Relaxed structures: TlHgCl3

Films of TlHgCl3 were cut with (001), (010) or (100) faces. Each has the bulk's composition, and bare surfaces. The in-plane lattice was held at the bulk's, and all atoms relaxed.

The (001) surface of TlHgCl3 (Pnma), 13.9 Å film, relaxed in PBEsol:
20
Lattice="9.1238 0 0 0 4.2942 0 0 0 25.6539" pbc="T T F"
Cl 7.188 3.221 6.554
Tl 0.273 1.074 7.222
Cl 4.187 1.074 7.894
Hg 6.067 3.221 8.646
Cl 1.408 3.221 9.137
Cl 7.711 1.074 9.625
Hg 3.031 1.074 9.999
Cl 4.964 3.221 10.785
Tl 8.701 3.221 11.671
Cl 2.09 1.074 12.191
Cl 6.652 1.074 13.463
Tl 4.139 3.221 13.983
Cl 0.402 3.221 14.869
Hg 7.593 1.074 15.655
Cl 3.149 1.074 16.029
Cl 5.97 3.221 16.517
Hg 1.505 3.221 17.008
Cl 8.749 1.074 17.76
Tl 4.835 1.074 18.432
Cl 2.626 3.221 19.1

The (001) surface of TlHgCl3 (Pnma), 13.9 Å film, relaxed in r2SCAN:
20
Lattice="9.256 0 0 0 4.3811 0 0 0 25.6539" pbc="T T F"
Cl 7.25 3.286 6.502
Tl 0.282 1.095 7.154
Cl 4.217 1.095 7.839
Hg 6.159 3.286 8.61
Cl 1.426 3.286 9.078
Cl 7.831 1.095 9.579
Hg 3.076 1.095 9.948
Cl 5.069 3.286 10.753
Tl 8.822 3.286 11.637
Cl 2.147 1.095 12.147
Cl 6.775 1.095 13.507
Tl 4.194 3.286 14.017
Cl 0.441 3.286 14.901
Hg 7.704 1.095 15.706
Cl 3.204 1.095 16.075
Cl 6.054 3.286 16.576
Hg 1.531 3.286 17.044
Cl 8.845 1.095 17.815
Tl 4.91 1.095 18.5
Cl 2.622 3.286 19.152

The (100) surface of TlHgCl3 (Pnma), 9.1 Å film, relaxed in PBEsol:
20
Lattice="4.2942 0 0 0 13.8893 0 0 0 21.3807" pbc="T T F"
Cl 3.221 6.004 5.923
Tl 1.074 11.69 7.068
Cl 3.221 13.725 7.377
Hg 3.221 7.635 7.512
Cl 1.074 3.038 8.458
Cl 3.221 9.75 8.574
Hg 1.074 0.803 9.072
Cl 1.074 6.741 9.157
Cl 1.074 12.512 10.04
Tl 3.221 4.741 10.179
Tl 1.074 9.149 11.201
Cl 3.221 1.378 11.341
Cl 3.221 7.148 12.224
Hg 3.221 13.086 12.309
Cl 1.074 4.139 12.806
Cl 3.221 10.851 12.923
Hg 1.074 6.254 13.869
Cl 1.074 0.164 14.004
Tl 3.221 2.199 14.313
Cl 1.074 7.886 15.458

The (100) surface of TlHgCl3 (Pnma), 9.1 Å film, relaxed in r2SCAN:
20
Lattice="4.3811 0 0 0 14.0722 0 0 0 21.3807" pbc="T T F"
Cl 3.286 6.041 6.014
Tl 1.095 11.847 6.978
Cl 3.286 13.865 7.338
Hg 3.286 7.767 7.517
Cl 1.095 3.021 8.395
Cl 3.286 9.897 8.562
Hg 1.095 0.797 9.068
Cl 1.095 6.863 9.169
Cl 1.095 12.681 10.032
Tl 3.286 4.808 10.113
Cl 3.286 1.391 11.349
Tl 1.095 9.265 11.267
Cl 3.286 7.209 12.212
Hg 3.286 13.275 12.313
Cl 1.095 4.175 12.819
Cl 3.286 11.051 12.986
Hg 1.095 6.305 13.864
Cl 1.095 0.208 14.042
Tl 3.286 2.225 14.402
Cl 1.095 8.032 15.366
